Relaxed structures: ScRhSi3

The amount of Pt in ScRhSi3 was varied, by putting it in place of one Rh atom in cells of 50 and 20 atoms. In each cell the atoms and the lattice relaxed.

Pt substituting for Rh in ScRhSi3 (Cmmm), 10% Pt, relaxed in r2SCAN:
50
Lattice="-3.9412 0 -7.8123 7.9024 0 -3.9163 1.9706 -10.7261 3.9061" pbc="T T T"
Si 3.995 -1.148 -9.919
Sc 5.927 -7.031 -7.814
Sc -0.002 -3.687 -7.806
Sc 3.947 -3.709 -7.822
Si -1.967 -1.177 -7.814
Si 1.852 -1.15 -7.769
Si 1.974 -9.543 -5.954
Rh 3.955 -8.31 -5.866
Si 0.007 -6.016 -5.865
Si 3.955 -6.02 -5.866
Si -1.967 -4.706 -5.854
Si 1.981 -4.713 -5.875
Si 5.929 -4.713 -5.858
Rh 5.907 -2.419 -5.901
Si 0.014 -1.176 -5.915
Si 3.955 -1.167 -5.866
Si 5.936 -9.543 -5.778
Rh -0.013 -8.31 -5.845
Rh -1.964 -2.412 -5.842
Rh 2.004 -2.419 -5.832
Si 6.058 -1.15 -3.963
Si 0.004 -9.569 -3.908
Si 4.051 -9.559 -3.918
Si 7.837 -9.555 -3.924
Sc 1.984 -7.031 -3.919
Sc 5.939 -7.035 -3.915
Sc 0.004 -3.705 -3.908
Sc 3.964 -3.709 -3.911
Si -1.936 -1.151 -3.91
Si 1.944 -1.151 -3.907
Si 5.926 -9.551 -1.96
Rh 0.021 -8.31 -1.971
Rh 3.939 -8.318 -1.964
Rh 7.912 -8.318 -1.956
Si 0.001 -6.016 -1.951
Si 3.938 -6.024 -1.952
Si 7.913 -6.024 -1.968
Si 5.926 -4.753 -1.96
Si 1.975 -4.706 -1.962
Rh 1.972 -2.412 -1.975
Pt 5.926 -2.43 -1.96
Si 1.977 -9.56 -1.933
Si -0.006 -1.176 -1.901
Si 3.915 -1.148 -1.814
Si 4.015 -9.555 0.004
Si 7.801 -9.559 -0.002
Sc 1.975 -7.025 -0.002
Sc 5.912 -7.035 -0.005
Sc 0.01 -3.687 -0.011
Si 1.972 -9.56 1.928

Pt substituting for Rh in ScRhSi3 (Cmmm), 10% Pt, relaxed in PBEsol:
50
Lattice="-3.9242 0 -7.72 7.853 0 -3.8623 1.9621 -10.7359 3.86" pbc="T T T"
Si 3.963 -1.15 -9.676
Sc -0.001 -3.715 -7.715
Sc 3.93 -3.72 -7.72
Si -1.961 -1.163 -7.72
Si 1.952 -1.143 -7.68
Si 1.965 -9.546 -5.776
Si 5.889 -9.546 -5.807
Rh -0.011 -8.312 -5.798
Rh 3.927 -8.3 -5.792
Si 0.003 -6.024 -5.791
Si 3.927 -6.017 -5.792
Si -1.958 -4.716 -5.785
Si 1.963 -4.718 -5.798
Si 5.892 -4.718 -5.786
Rh -1.951 -2.43 -5.791
Rh 1.97 -2.432 -5.772
Rh 5.885 -2.432 -5.812
Si 0.008 -1.173 -5.806
Si 3.927 -1.172 -5.792
Si 0.001 -9.572 -3.86
Si 3.938 -9.559 -3.862
Si 7.817 -9.58 -3.865
Sc -1.96 -7.026 -3.859
Sc 1.962 -7.026 -3.862
Sc 5.887 -7.024 -3.866
Sc 0.001 -3.727 -3.86
Sc 3.925 -3.72 -3.864
Si -1.961 -1.159 -3.867
Si 1.962 -1.159 -3.854
Si 5.903 -1.143 -3.903
Si 1.968 -9.57 -1.966
Si 5.889 -9.564 -1.932
Rh 0.013 -8.312 -1.923
Rh 3.923 -8.31 -1.921
Rh 7.856 -8.31 -1.942
Si -0.001 -6.024 -1.93
Si 3.914 -6.024 -1.928
Si 7.865 -6.024 -1.935
Si 5.889 -4.761 -1.932
Si 1.96 -4.716 -1.936
Rh 1.953 -2.43 -1.93
Pt 5.889 -2.447 -1.932
Si -0.006 -1.173 -1.915
Si 3.892 -1.15 -1.907
Si 3.962 -9.58 0.002
Si 7.841 -9.559 -0.001
Sc 1.963 -7.012 0
Sc 5.892 -7.024 0.003
Sc 0.003 -3.715 -0.005
Si 1.958 -9.57 1.965

Pt substituting for Rh in ScRhSi3 (Cmmm), 25% Pt, relaxed in r2SCAN:
20
Lattice="-3.9539 -0.0004 3.917 3.9539 0.0004 3.917 1.9779 10.7216 0" pbc="T T T"
Si -0.002 1.183 1.959
Rh 1.978 2.409 1.959
Si 1.988 4.7 1.959
Si 0.001 5.965 1.959
Pt -0.005 8.289 1.959
Si 2.008 9.569 1.959
Si -1.981 1.175 3.913
Si 1.973 1.176 3.921
Sc -0.001 3.69 3.916
Sc 3.953 3.69 3.918
Sc -1.976 7.019 3.917
Sc 1.978 7.019 3.917
Si 3.967 9.576 3.883
Si 0.013 9.576 3.951
Si 0.005 1.185 5.876
Rh 1.98 2.415 5.876
Si 1.966 4.704 5.876
Si 0 6.009 5.876
Rh -0.004 8.296 5.876
Si 1.942 9.571 5.876

Pt substituting for Rh in ScRhSi3 (Cmmm), 25% Pt, relaxed in PBEsol:
20
Lattice="-3.9253 -0.0007 3.878 3.9253 0.0007 3.878 1.9645 10.7307 0" pbc="T T T"
Si -0.002 1.183 1.939
Rh 1.964 2.418 1.939
Si 1.976 4.703 1.939
Si 0.002 5.968 1.939
Pt 0 8.283 1.939
Si 1.993 9.579 1.939
Si 3.924 9.587 3.847
Si -1.96 1.174 3.874
Si 1.966 1.175 3.882
Sc 0.001 3.713 3.877
Sc 3.926 3.713 3.879
Sc -1.962 7.004 3.878
Sc 1.964 7.005 3.878
Si -0.001 9.587 3.909
Si 0.006 1.184 5.817
Rh 1.965 2.426 5.817
Si 1.951 4.708 5.817
Si 0 6.018 5.817
Rh 0 8.298 5.817
Si 1.932 9.58 5.817
